Relaxed structures: BaZrO3

Films of BaZrO3 with (10-10) faces were cut to different thicknesses. Each has the bulk's composition, and bare surfaces. Indices refer to the conventional cell of the ordered crystal (R-3c). On the cubic axes of the simpler crystal in which Zr and Ba aren't told apart, (10-10) is of the type {211}. The in-plane lattice was held at the bulk's, and all atoms relaxed.

BaZrO3 (R-3c), relaxed in HSE06:
{"group": "R-3c", "cell": {"a": 5.928, "c": 14.518}, "sites": [["Ba", "6a", 0, 0, 0.25], ["O", "18e", 0, 0.4897, 0.25], ["Zr", "6b", 0, 0, 0]]}

BaZrO3 (R-3c), relaxed in r2SCAN+D3(BJ):
{"group": "R-3c", "cell": {"a": 5.931, "c": 14.522}, "sites": [["Ba", "6a", 0, 0, 0.25], ["O", "18e", 0, 0.489, 0.25], ["Zr", "6b", 0, 0, 0]]}

The (10-10) surface of BaZrO3 (R-3c), 3.4 Å film, relaxed in HSE06:
20
Lattice="5.9284 0 0 0 14.5179 0 0 0 16.1447" pbc="T T F"
O 2.417 5.574 6.083
O 3.512 12.833 6.083
Ba 2.728 0.604 6.635
Ba 3.2 7.863 6.635
O 0.384 1.11 7.479
O 5.544 8.369 7.479
O 3.693 2.958 7.642
O 2.235 10.217 7.642
Zr 2.562 4.66 7.701
Zr 3.366 11.919 7.701
Zr 5.526 2.599 8.443
Zr 0.402 9.858 8.443
O 0.729 4.301 8.503
O 5.199 11.56 8.503
O 3.348 6.149 8.666
O 2.58 13.408 8.666
Ba 5.693 6.655 9.51
Ba 0.236 13.914 9.51
O 5.381 1.685 10.062
O 0.548 8.944 10.062

The (10-10) surface of BaZrO3 (R-3c), 3.4 Å film, relaxed in PBEsol:
20
Lattice="5.9118 0 0 0 14.4486 0 0 0 16.1447" pbc="T T F"
O 2.386 5.558 6.096
O 3.526 12.782 6.096
Ba 2.731 0.602 6.662
Ba 3.181 7.826 6.662
O 0.39 1.086 7.484
O 5.521 8.31 7.484
O 3.676 2.929 7.622
O 2.236 10.153 7.622
Zr 2.552 4.635 7.713
Zr 3.36 11.859 7.713
Zr 5.507 2.59 8.432
Zr 0.404 9.814 8.432
O 0.72 4.296 8.523
O 5.191 11.52 8.523
O 3.346 6.138 8.661
O 2.566 13.363 8.661
Ba 5.686 6.622 9.483
Ba 0.225 13.847 9.483
O 5.342 1.666 10.049
O 0.57 8.89 10.049

The (10-10) surface of BaZrO3 (R-3c), 3.4 Å film, relaxed in r2SCAN:
20
Lattice="5.9467 0 0 0 14.5629 0 0 0 16.1447" pbc="T T F"
O 2.404 5.589 6.082
O 3.543 12.871 6.082
Ba 2.747 0.611 6.636
Ba 3.2 7.893 6.636
O 0.377 1.106 7.472
O 5.569 8.388 7.472
O 3.695 2.963 7.632
O 2.252 10.245 7.632
Zr 2.562 4.673 7.708
Zr 3.385 11.955 7.708
Zr 5.535 2.608 8.437
Zr 0.412 9.89 8.437
O 0.722 4.318 8.512
O 5.225 11.599 8.512
O 3.351 6.175 8.673
O 2.596 13.456 8.673
Ba 5.72 6.67 9.509
Ba 0.226 13.952 9.509
O 5.377 1.692 10.062
O 0.57 8.973 10.062

The (10-10) surface of BaZrO3 (R-3c), 5.1 Å film, relaxed in HSE06:
30
Lattice="5.9284 0 0 0 14.5179 0 0 0 17.8513" pbc="T T F"
O 3.75 5.34 6.355
O 2.179 12.599 6.355
Ba 2.726 0.455 6.531
Ba 3.203 7.714 6.531
O 4.341 2.411 7.45
O 1.587 9.67 7.45
Zr 3.316 4.2 7.805
Zr 2.612 11.459 7.805
O 1.361 3.711 7.876
O 4.568 10.97 7.876
O 1.154 0.765 8.382
O 4.775 8.024 8.382
Zr 0 2.42 8.926
Ba 0.322 6.049 8.926
O 2.84 6.049 8.926
Zr 0 9.679 8.926
O 3.089 13.308 8.926
Ba 5.606 13.308 8.926
O 4.775 4.075 9.47
O 1.154 11.334 9.47
Zr 2.612 0.639 10.046
O 4.568 1.128 9.976
Zr 3.316 7.898 10.046
O 1.361 8.387 9.976
O 1.587 2.429 10.401
O 4.341 9.688 10.401
Ba 3.203 4.385 11.32
Ba 2.726 11.644 11.32
O 3.75 6.758 11.496
O 2.179 14.017 11.496

The (10-10) surface of BaZrO3 (R-3c), 5.1 Å film, relaxed in PBEsol:
30
Lattice="5.9118 0 0 0 14.4486 0 0 0 17.8513" pbc="T T F"
O 3.784 5.242 6.428
O 2.128 12.467 6.428
Ba 2.758 0.354 6.539
Ba 3.154 7.578 6.539
O 4.247 2.318 7.531
O 1.665 9.543 7.531
O 1.259 3.733 7.826
O 4.653 10.958 7.826
Zr 3.243 4.127 7.866
Zr 2.669 11.352 7.866
O 1.189 0.779 8.343
O 4.723 8.003 8.343
Zr 0 2.408 8.926
Ba 0.241 6.02 8.926
O 2.777 6.02 8.926
Zr 0 9.632 8.926
O 3.135 13.245 8.926
Ba 5.671 13.245 8.926
O 4.723 4.037 9.508
O 1.189 11.262 9.508
Zr 2.669 0.689 9.985
O 4.653 1.083 10.026
Zr 3.243 7.913 9.985
O 1.259 8.307 10.026
O 1.665 2.498 10.321
O 4.247 9.722 10.321
Ba 3.154 4.462 11.312
Ba 2.758 11.687 11.312
O 3.784 6.798 11.424
O 2.128 14.022 11.424

The (10-10) surface of BaZrO3 (R-3c), 5.1 Å film, relaxed in r2SCAN:
30
Lattice="5.9467 0 0 0 14.5629 0 0 0 17.8513" pbc="T T F"
O 3.8 5.314 6.386
O 2.147 12.595 6.386
Ba 2.754 0.413 6.515
Ba 3.193 7.695 6.515
O 4.312 2.375 7.487
O 1.635 9.656 7.487
O 1.317 3.738 7.84
Zr 3.296 4.186 7.833
O 4.629 11.02 7.84
Zr 2.65 11.468 7.833
O 1.178 0.782 8.358
O 4.769 8.063 8.358
Zr 0 2.427 8.926
Ba 0.276 6.068 8.926
O 2.824 6.068 8.926
Zr 0 9.709 8.926
O 3.123 13.349 8.926
Ba 5.671 13.349 8.926
O 4.769 4.072 9.493
O 1.178 11.354 9.493
Zr 2.65 0.668 10.018
O 4.629 1.116 10.011
Zr 3.296 7.949 10.018
O 1.317 8.397 10.011
O 1.635 2.48 10.365
O 4.312 9.761 10.365
Ba 3.193 4.441 11.337
Ba 2.754 11.722 11.337
O 3.8 6.822 11.465
O 2.147 14.104 11.465

The (10-10) surface of BaZrO3 (R-3c), 6.8 Å film, relaxed in HSE06:
40
Lattice="5.9284 0 0 0 14.5179 0 0 0 19.5579" pbc="T T F"
O 2.384 5.956 6.415
O 3.544 13.215 6.415
Ba 2.979 1.053 6.989
Ba 2.95 8.312 6.989
O 0.494 1.016 7.438
O 5.435 8.275 7.438
O 4.639 3.473 7.52
O 1.29 10.732 7.52
Zr 3.071 4.693 7.653
Zr 2.857 11.952 7.653
O 1.608 3.633 8.432
O 4.321 10.892 8.432
Ba 0.203 6.139 8.595
Ba 5.726 13.398 8.595
Zr 5.875 2.305 8.787
Zr 0.053 9.564 8.787
O 3.495 5.96 9.085
O 2.433 13.219 9.085
O 4.236 1.098 9.33
O 1.692 8.357 9.33
O 1.272 1.321 10.228
O 4.656 8.58 10.228
O 5.397 3.718 10.473
O 0.531 10.977 10.473
Zr 2.911 0.115 10.77
Zr 3.017 7.373 10.77
Ba 2.761 3.539 10.963
Ba 3.167 10.798 10.963
O 1.357 6.046 11.126
O 4.572 13.305 11.126
Zr 5.821 4.986 11.905
Zr 0.107 12.245 11.905
O 4.254 6.205 12.038
O 1.674 13.464 12.038
O 3.458 1.404 12.12
O 2.47 8.663 12.12
Ba 0.014 1.367 12.569
Ba 5.914 8.626 12.569
O 0.58 3.722 13.143
O 5.348 10.981 13.143

The (10-10) surface of BaZrO3 (R-3c), 6.8 Å film, relaxed in PBEsol:
40
Lattice="5.9118 0 0 0 14.4486 0 0 0 19.5579" pbc="T T F"
O 2.343 5.952 6.451
O 3.568 13.177 6.451
Ba 2.965 1.053 7.037
Ba 2.947 8.278 7.037
O 0.497 0.989 7.442
O 5.415 8.213 7.442
O 4.641 3.455 7.5
O 1.271 10.679 7.5
Zr 3.068 4.675 7.664
Zr 2.843 11.899 7.664
O 1.61 3.61 8.451
O 4.302 10.834 8.451
Ba 0.214 6.103 8.601
Ba 5.698 13.327 8.601
Zr 5.851 2.295 8.781
Zr 0.06 9.519 8.781
O 3.505 5.938 9.098
O 2.407 13.163 9.098
O 4.224 1.09 9.335
O 1.688 8.315 9.335
O 1.268 1.318 10.223
O 4.644 8.542 10.223
O 5.363 3.694 10.46
O 0.549 10.918 10.46
Zr 2.896 0.113 10.776
Zr 3.016 7.337 10.776
Ba 2.742 3.529 10.957
Ba 3.17 10.754 10.957
O 1.346 6.022 11.107
O 4.566 13.247 11.107
Zr 5.799 4.958 11.894
Zr 0.112 12.182 11.894
O 3.453 1.419 12.116
O 4.227 6.177 12.058
O 2.459 8.643 12.116
O 1.685 13.402 12.058
Ba 0.009 1.355 12.52
Ba 5.903 8.579 12.52
O 0.613 3.68 13.107
O 5.299 10.904 13.107

The (10-10) surface of BaZrO3 (R-3c), 6.8 Å film, relaxed in r2SCAN:
40
Lattice="5.9467 0 0 0 14.5629 0 0 0 19.5579" pbc="T T F"
O 2.372 5.983 6.422
O 3.574 13.264 6.422
Ba 2.987 1.068 6.996
Ba 2.959 8.349 6.996
O 0.483 1.009 7.423
O 5.464 8.29 7.423
O 4.672 3.498 7.507
O 1.274 10.78 7.507
Zr 3.085 4.708 7.651
Zr 2.862 11.989 7.651
O 1.627 3.624 8.429
O 4.319 10.905 8.429
Ba 0.207 6.144 8.588
Ba 5.74 13.426 8.588
Zr 5.893 2.308 8.781
Zr 0.054 9.59 8.781
O 3.501 5.976 9.095
O 2.446 13.257 9.095
O 4.244 1.114 9.338
O 1.703 8.395 9.338
O 1.27 1.313 10.22
O 4.676 8.595 10.22
O 5.419 3.733 10.463
O 0.528 11.014 10.463
Zr 2.92 0.119 10.776
Zr 3.027 7.4 10.776
Ba 2.766 3.564 10.97
Ba 3.181 10.846 10.97
O 1.346 6.085 11.129
O 4.601 13.366 11.129
Zr 5.835 5.001 11.907
Zr 0.112 12.282 11.907
O 3.456 1.418 12.135
O 4.248 6.21 12.051
O 2.49 8.7 12.135
O 1.699 13.492 12.051
Ba 0.014 1.36 12.562
Ba 5.933 8.641 12.562
O 0.601 3.726 13.136
O 5.346 11.007 13.136

The (10-10) surface of BaZrO3 (R-3c), 6.8 Å film, relaxed in r2SCAN+D3(BJ):
40
Lattice="5.9312 0 0 0 14.523 0 0 0 19.5579" pbc="T T F"
O 2.357 5.966 6.43
O 3.574 13.228 6.43
Ba 2.983 1.071 6.988
Ba 2.948 8.333 6.988
O 0.483 1 7.423
O 5.448 8.261 7.423
O 4.676 3.497 7.5
O 1.255 10.759 7.5
Zr 3.083 4.693 7.654
Zr 2.848 11.955 7.654
O 1.635 3.601 8.433
O 4.296 10.863 8.433
Ba 0.211 6.12 8.584
Ba 5.72 13.381 8.584
Zr 5.879 2.299 8.784
Zr 0.052 9.56 8.784
O 3.493 5.955 9.104
O 2.439 13.216 9.104
O 4.223 1.116 9.332
O 1.708 8.377 9.332
O 1.257 1.304 10.226
O 4.674 8.566 10.226
O 5.404 3.727 10.454
O 0.527 10.989 10.454
Zr 2.914 0.122 10.774
Zr 3.017 7.383 10.774
Ba 2.754 3.562 10.973
Ba 3.177 10.824 10.973
O 1.33 6.081 11.125
O 4.601 13.342 11.125
Zr 5.813 4.989 11.904
Zr 0.118 12.25 11.904
O 3.449 1.421 12.135
O 4.22 6.185 12.057
O 2.483 8.682 12.135
O 1.711 13.446 12.057
Ba 0.017 1.349 12.57
Ba 5.914 8.611 12.57
O 0.608 3.716 13.128
O 5.323 10.977 13.128
